Computed properties of Ge4S3Se (Imm2)

Ge4S3Se was derived from Pb4S3Se (Imm2; itself made from PbS by substitution) by replacing Pb by Ge.

Method
Structure relaxed by rev-vdW-DF2 in the program VASP. Also run on that structure: the hybrid PBE0@PBE (GPAW).

Computing times, on virtual CPUs of a shared server
Method | k-points | One run
rev-vdW-DF2 (VASP) | 12×12×12 | not given
PBE0@PBE (GPAW) | 7×7×7 | 25 min on 8 CPUs
One run is the wall time to compute the 8-atom cell from scratch, at fixed geometry with those k-points, plus any analysis of its bands, orbitals and charges, which differs between methods.

A machine-learned potential finds that this structure, once disturbed, distorts and gains at least 14 meV per atom. The formation energy's elemental references include the S8 molecule. In rev-vdW-DF2, the conduction edge lies off the points of symmetry and was only roughly located, which at times puts the electron mass 10% or more off. In rev-vdW-DF2, the valence edge lies off the points of symmetry and was only roughly located, which at times puts the hole mass 10% or more off.

Structure
The crystal is orthorhombic (Imm2). Its primitive cell in extended XYZ format, in Å:
8
Lattice="3.908 0 0 -1.954 3.9126 5.4624 1.954 -3.9126 5.4624" pbc="T T T"
S 3.908 -1.957 3.881
S 1.954 0 1.608
S 0 1.957 3.881
Se 0 0 6.945
Ge 1.954 2.022 6.957
Ge 1.954 0 3.997
Ge 1.954 -2.022 6.957
Ge 0 0 9.473

Properties
Band gap (eV): rev-vdW-DF2 gives 0.41, PBE0@PBE gives 1.35
Formation energy (eV/atom): rev-vdW-DF2 gives −0.319
Volume per atom (Å³): rev-vdW-DF2 gives 20.88
Harmonic-mean electron mass (m_e): rev-vdW-DF2 gives 0.260
Harmonic-mean hole mass (m_e): rev-vdW-DF2 gives 0.13

In rev-vdW-DF2 the gap is indirect; the valence edge is mainly S p and Ge s; the conduction edge is mainly Ge p.